ScHfZrAl3 (Imm2)

ScHfZrAl3 was modelled from ScZr2Al3 (Imma) by replacing 50% of the Zr by Hf in an ordered pattern.

We optimised the atoms and lattice with plane-wave r2SCAN in our DFT code, keeping the symmetry. We then ran the hybrid HSE06 (our DFT code) on the result. For comparison we relaxed it with PBEsol (our DFT code) and the machine-learned potential PET-OMAD-S.

Computing times, on virtual CPUs of a shared AMD EPYC server
Method | k-points | One run
r2SCAN (our DFT code) | 9×9×9 | 2.5 min on 2 CPUs
r2SCAN (VASP) | 9×9×9 | not given
PBEsol (our DFT code) | 9×9×9 | 3.3 min on 1 CPU
OFR2 (VASP) | 9×9×9 | not given
r2SCAN+SOC (our DFT code) | 9×9×9 | 2.3 min on 6 CPUs
HSE06 (our DFT code) | 9×9×9 | 94 s on 16 CPUs
PET-OMAD-S | n/a | under 1 s on 1 CPU
One run is the wall time to compute the 12-atom cell from scratch, at fixed geometry with those k-points, plus any analysis of its bands, orbitals and charges, which differs between methods.

HSE06 tends to make a metal's bands too wide and its moments too large, so a GGA is often nearer to measurement. The density of states is a broadened average over interpolated bands, and can be 20% or more from the value at the Fermi level itself.

The crystal is orthorhombic, Imm2 (No. 44), with a = 4.272 Å, b = 8.334 Å, c = 12.812 Å. Its sites are Al 4d (0, 0.251, 0.9990), 4d (0, 0.248, 0.6658), 4d (0, 0.252, 0.3352); Sc 2a (0, 0, 0.1670), 2b (1/2, 0, 0.3326); Hf 2a (0, 0, 0.5005), 2a (0, 0, 0.8328); Zr 2b (0, 1/2, 0.4992), 2b (0, 1/2, 0.1678).

At 0 K, PET-OMAD-S finds no imaginary vibration in a supercell of 24 atoms.

Formation energy (eV/atom): r2SCAN gives −0.449, PBEsol gives −0.422, PET-OMAD-S gives −0.428
Volume per atom (Å³): r2SCAN gives 19.00, PBEsol gives 18.60, PET-OMAD-S gives 18.65
Bulk modulus (GPa): PET-OMAD-S gives 93
Density of states within 0.4 eV of E_F (states/eV per atom): r2SCAN gives 0.69, HSE06 gives 0.57, PBEsol gives 0.76

It has no band gap in r2SCAN, and the states at the Fermi level are mainly Sc d, Hf d and Zr d. It has none in HSE06 either.